Relaxed structures: Si3N4

The amount of C in Si3N4 was varied, by putting it in place of one N atom (site 2 of 2) in cells of 28 and 14 atoms. In each cell the atoms and the lattice relaxed.

C substituting for N (site 2 of 2) in Si3N4 (P63/m), 6.25% C, spin-polarized, relaxed in r2SCAN (VASP):
{"group": "P-6", "cell": {"a": 7.665, "c": 5.801}, "sites": [["C", "1e", "2/3", "1/3", 0], ["N", "1f", "2/3", "1/3", 0.5], ["N", "2h", "1/3", "2/3", 0.25], ["N", "3j", 0.0368, 0.7091, 0], ["N", "3k", 0.0313, 0.697, 0.5], ["N", "6l", 0.3259, 0.0305, 0.2527], ["Si", "3j", 0.395, 0.1718, 0], ["Si", "3k", 0.4049, 0.1765, 0.5], ["Si", "6l", 0.177, 0.7701, 0.2509]]}

C substituting for N (site 2 of 2) in Si3N4 (P63/m), 6.25% C, spin-polarized, relaxed in PBEsol (Quantum ESPRESSO):
{"group": "P-6", "cell": {"a": 7.69, "c": 5.811}, "sites": [["C", "1e", "2/3", "1/3", 0], ["N", "1f", "2/3", "1/3", 0.5], ["N", "2h", "1/3", "2/3", 0.25], ["N", "3j", 0.0354, 0.708, 0], ["N", "3k", 0.0298, 0.6955, 0.5], ["N", "6l", 0.3256, 0.029, 0.2527], ["Si", "3j", 0.3959, 0.171, 0], ["Si", "3k", 0.4051, 0.1751, 0.5], ["Si", "6l", 0.1757, 0.7684, 0.2508]]}

C substituting for N (site 2 of 2) in Si3N4 (P63/m), 6.25% C, spin-polarized, relaxed in LDA (SIESTA):
{"group": "P-6", "cell": {"a": 7.652, "c": 5.76}, "sites": [["C", "1f", "2/3", "1/3", 0.5], ["N", "1e", "2/3", "1/3", 0], ["N", "2h", "1/3", "2/3", 0.2499], ["N", "3j", 0.0275, 0.3354, 0], ["N", "3k", 0.0333, 0.328, 0.5], ["N", "6l", 0.3245, 0.2979, 0.2473], ["Si", "3j", 0.404, 0.2315, 0], ["Si", "3k", 0.3961, 0.2268, 0.5], ["Si", "6l", 0.1738, 0.4077, 0.2492]]}

C substituting for N (site 2 of 2) in Si3N4 (P63/m), 12.5% C, spin-polarized, relaxed in r2SCAN (VASP):
{"group": "P-6", "cell": {"a": 7.739, "c": 2.879}, "sites": [["C", "1e", "2/3", "1/3", 0], ["N", "1d", "1/3", "2/3", 0.5], ["N", "3j", 0.0351, 0.7023, 0], ["N", "3k", 0.3193, 0.0277, 0.5], ["Si", "3j", 0.3942, 0.1722, 0], ["Si", "3k", 0.1776, 0.7693, 0.5]]}

C substituting for N (site 2 of 2) in Si3N4 (P63/m), 12.5% C, spin-polarized, relaxed in PBEsol (Quantum ESPRESSO):
{"group": "P-6", "cell": {"a": 7.763, "c": 2.885}, "sites": [["C", "1e", "2/3", "1/3", 0], ["N", "1d", "1/3", "2/3", 0.5], ["N", "3j", 0.0338, 0.7013, 0], ["N", "3k", 0.3192, 0.0265, 0.5], ["Si", "3j", 0.3951, 0.1715, 0], ["Si", "3k", 0.1766, 0.768, 0.5]]}

C substituting for N (site 2 of 2) in Si3N4 (P63/m), 12.5% C, spin-polarized, relaxed in LDA (SIESTA):
{"group": "P-6", "cell": {"a": 7.718, "c": 2.867}, "sites": [["C", "1e", "2/3", "1/3", 0], ["N", "1d", "1/3", "2/3", 0.5], ["N", "3j", 0.0325, 0.6991, 0], ["N", "3k", 0.3186, 0.0249, 0.5], ["Si", "3j", 0.3949, 0.1699, 0], ["Si", "3k", 0.1752, 0.7663, 0.5]]}
